Relaxed structures: AuGaS2

In AuGaS2, one S atom in 14 was replaced by N, O or As. All runs used one cell of 28 atoms, in which the atoms and the lattice relaxed.

AuGaS2 (R-3m), relaxed in r2SCAN+rVV10:
{"group": "R-3m", "cell": {"a": 3.576, "c": 21.491}, "sites": [["Au", "3a", 0, 0, 0], ["Ga", "3b", 0, 0, 0.5], ["S", "6c", 0, 0, 0.1064]]}

AuGaS2 (R-3m), relaxed in HSEsol:
{"group": "R-3m", "cell": {"a": 3.569, "c": 21.338}, "sites": [["Au", "3a", 0, 0, 0], ["Ga", "3b", 0, 0, 0.5], ["S", "6c", 0, 0, 0.1066]]}

N substituting for S in AuGaS2 (R-3m), 1 in 14, relaxed in r2SCAN:
{"group": "R3", "cell": {"a": 9.427, "c": 21.323}, "sites": [["Au", "3a", 0, 0, 0.0126], ["Au", "9b", 0.0542, 0.2301, 0.6676], ["Au", "9b", 0.1473, 0.7085, 0.9986], ["Ga", "3a", 0, 0, 0.5045], ["Ga", "9b", 0.0408, 0.2064, 0.1507], ["Ga", "9b", 0.1441, 0.7171, 0.5069], ["N", "3a", 0, 0, 0.11], ["S", "3a", 0, 0, 0.9033], ["S", "9b", 0.0437, 0.2376, 0.5611], ["S", "9b", 0.0521, 0.2369, 0.7746], ["S", "9b", 0.1435, 0.7161, 0.1053], ["S", "9b", 0.1457, 0.7112, 0.8918]]}

N substituting for S in AuGaS2 (R-3m), 1 in 14, relaxed in PBEsol:
{"group": "R3", "cell": {"a": 9.351, "c": 21.212}, "sites": [["Au", "3a", 0, 0, 0.9873], ["Au", "9b", 0.0365, 0.8143, 0.6682], ["Au", "9b", 0.1586, 0.443, 0.9991], ["Ga", "3a", 0, 0, 0.4961], ["Ga", "9b", 0.0524, 0.8125, 0.1593], ["Ga", "9b", 0.1671, 0.4587, 0.5159], ["N", "3a", 0, 0, 0.8907], ["S", "3a", 0, 0, 0.0958], ["S", "9b", 0.0442, 0.8121, 0.7749], ["S", "9b", 0.0467, 0.8091, 0.5617], ["S", "9b", 0.1353, 0.4302, 0.1056], ["S", "9b", 0.1497, 0.431, 0.8921]]}

N substituting for S in AuGaS2 (R-3m), 1 in 14, relaxed in r2SCAN+rVV10:
{"group": "R3", "cell": {"a": 9.349, "c": 21.311}, "sites": [["Au", "3a", 0, 0, 0.0129], ["Au", "9b", 0.0521, 0.2292, 0.6675], ["Au", "9b", 0.1463, 0.7073, 0.9985], ["Ga", "3a", 0, 0, 0.504], ["Ga", "9b", 0.0413, 0.2075, 0.1511], ["Ga", "9b", 0.1451, 0.7181, 0.5068], ["N", "3a", 0, 0, 0.1102], ["S", "3a", 0, 0, 0.9037], ["S", "9b", 0.0412, 0.2373, 0.561], ["S", "9b", 0.052, 0.2366, 0.7743], ["S", "9b", 0.1428, 0.7149, 0.1051], ["S", "9b", 0.1453, 0.7114, 0.8919]]}

O substituting for S in AuGaS2 (R-3m), 1 in 14, relaxed in r2SCAN:
{"group": "R3", "cell": {"a": 9.421, "c": 21.309}, "sites": [["Au", "3a", 0, 0, 0.9878], ["Au", "9b", 0.046, 0.8166, 0.6685], ["Au", "9b", 0.1543, 0.4332, 0.0002], ["Ga", "3a", 0, 0, 0.498], ["Ga", "9b", 0.0521, 0.8121, 0.1626], ["Ga", "9b", 0.1583, 0.4497, 0.5083], ["O", "3a", 0, 0, 0.8856], ["S", "3a", 0, 0, 0.0968], ["S", "9b", 0.0452, 0.8116, 0.7756], ["S", "9b", 0.0526, 0.8099, 0.5618], ["S", "9b", 0.1387, 0.429, 0.1072], ["S", "9b", 0.1489, 0.4277, 0.893]]}

O substituting for S in AuGaS2 (R-3m), 1 in 14, relaxed in PBEsol:
{"group": "R3", "cell": {"a": 9.363, "c": 21.192}, "sites": [["Au", "3a", 0, 0, 0.0122], ["Au", "9b", 0.051, 0.2279, 0.6666], ["Au", "9b", 0.1522, 0.7088, 0.998], ["Ga", "3a", 0, 0, 0.5015], ["Ga", "9b", 0.0426, 0.218, 0.1578], ["Ga", "9b", 0.1466, 0.7198, 0.5049], ["O", "3a", 0, 0, 0.113], ["S", "3a", 0, 0, 0.9041], ["S", "9b", 0.0401, 0.2365, 0.5597], ["S", "9b", 0.0545, 0.2378, 0.7738], ["S", "9b", 0.1426, 0.7173, 0.1046], ["S", "9b", 0.1452, 0.7117, 0.891]]}

O substituting for S in AuGaS2 (R-3m), 1 in 14, relaxed in r2SCAN+rVV10:
{"group": "R3", "cell": {"a": 9.348, "c": 21.298}, "sites": [["Au", "3a", 0, 0, 0.9875], ["Au", "9b", 0.0453, 0.8161, 0.6686], ["Au", "9b", 0.1539, 0.4341, 0.0002], ["Ga", "3a", 0, 0, 0.4985], ["Ga", "9b", 0.0527, 0.8128, 0.1625], ["Ga", "9b", 0.1581, 0.4492, 0.5083], ["O", "3a", 0, 0, 0.8857], ["S", "3a", 0, 0, 0.0964], ["S", "9b", 0.0453, 0.8113, 0.7755], ["S", "9b", 0.0519, 0.8094, 0.562], ["S", "9b", 0.1377, 0.4294, 0.1071], ["S", "9b", 0.149, 0.4278, 0.8932]]}

O substituting for S in AuGaS2 (R-3m), 1 in 14, relaxed in HSE06:
{"group": "R3", "cell": {"a": 9.459, "c": 21.278}, "sites": [["Au", "3a", 0, 0, 0.0122], ["Au", "9b", 0.0547, 0.2343, 0.6664], ["Au", "9b", 0.1497, 0.7133, 0.9982], ["Ga", "3a", 0, 0, 0.5024], ["Ga", "9b", 0.0418, 0.2163, 0.1582], ["Ga", "9b", 0.1452, 0.7186, 0.504], ["O", "3a", 0, 0, 0.1145], ["S", "3a", 0, 0, 0.9026], ["S", "9b", 0.0436, 0.238, 0.5591], ["S", "9b", 0.0546, 0.2391, 0.774], ["S", "9b", 0.1434, 0.7196, 0.1053], ["S", "9b", 0.145, 0.7119, 0.8908]]}

O substituting for S in AuGaS2 (R-3m), 1 in 14, relaxed in HSEsol:
{"group": "R3", "cell": {"a": 9.328, "c": 21.143}, "sites": [["Au", "3a", 0, 0, 0.9873], ["Au", "9b", 0.0449, 0.8168, 0.6686], ["Au", "9b", 0.1539, 0.4348, 0.0002], ["Ga", "3a", 0, 0, 0.4984], ["Ga", "9b", 0.0529, 0.8131, 0.1624], ["Ga", "9b", 0.1586, 0.4498, 0.5085], ["O", "3a", 0, 0, 0.8858], ["S", "3a", 0, 0, 0.0965], ["S", "9b", 0.0453, 0.8114, 0.7758], ["S", "9b", 0.0519, 0.8095, 0.5618], ["S", "9b", 0.1377, 0.4295, 0.1073], ["S", "9b", 0.1492, 0.428, 0.8928]]}

As substituting for S in AuGaS2 (R-3m), 1 in 14, relaxed in r2SCAN:
{"group": "R3", "cell": {"a": 9.571, "c": 21.609}, "sites": [["As", "3a", 0, 0, 0.1061], ["Au", "3a", 0, 0, 0.997], ["Au", "9b", 0.045, 0.2375, 0.666], ["Au", "9b", 0.1351, 0.7129, 0.0013], ["Ga", "3a", 0, 0, 0.5001], ["Ga", "9b", 0.0494, 0.2387, 0.1689], ["Ga", "9b", 0.1429, 0.7128, 0.498], ["S", "3a", 0, 0, 0.8904], ["S", "9b", 0.046, 0.237, 0.7721], ["S", "9b", 0.0464, 0.2384, 0.5598], ["S", "9b", 0.1391, 0.7166, 0.8957], ["S", "9b", 0.1415, 0.7101, 0.107]]}

As substituting for S in AuGaS2 (R-3m), 1 in 14, relaxed in PBEsol:
{"group": "R3", "cell": {"a": 9.504, "c": 21.508}, "sites": [["As", "3a", 0, 0, 0.8937], ["Au", "3a", 0, 0, 0.0033], ["Au", "9b", 0.0492, 0.7982, 0.6652], ["Au", "9b", 0.1414, 0.4273, 0.0008], ["Ga", "3a", 0, 0, 0.5001], ["Ga", "9b", 0.0453, 0.8089, 0.1689], ["Ga", "9b", 0.1434, 0.4276, 0.4974], ["S", "3a", 0, 0, 0.1097], ["S", "9b", 0.0446, 0.8082, 0.5598], ["S", "9b", 0.0504, 0.8055, 0.7706], ["S", "9b", 0.1416, 0.4292, 0.8949], ["S", "9b", 0.1423, 0.4277, 0.1068]]}

As substituting for S in AuGaS2 (R-3m), 1 in 14, relaxed in r2SCAN+rVV10:
{"group": "R3", "cell": {"a": 9.491, "c": 21.603}, "sites": [["As", "3a", 0, 0, 0.1058], ["Au", "3a", 0, 0, 0.9969], ["Au", "9b", 0.0456, 0.2381, 0.666], ["Au", "9b", 0.1352, 0.7134, 0.0013], ["Ga", "3a", 0, 0, 0.5004], ["Ga", "9b", 0.0492, 0.2388, 0.1688], ["Ga", "9b", 0.1424, 0.7125, 0.4981], ["S", "3a", 0, 0, 0.8905], ["S", "9b", 0.0458, 0.237, 0.7719], ["S", "9b", 0.047, 0.2386, 0.56], ["S", "9b", 0.1395, 0.7166, 0.8959], ["S", "9b", 0.1419, 0.7105, 0.1068]]}
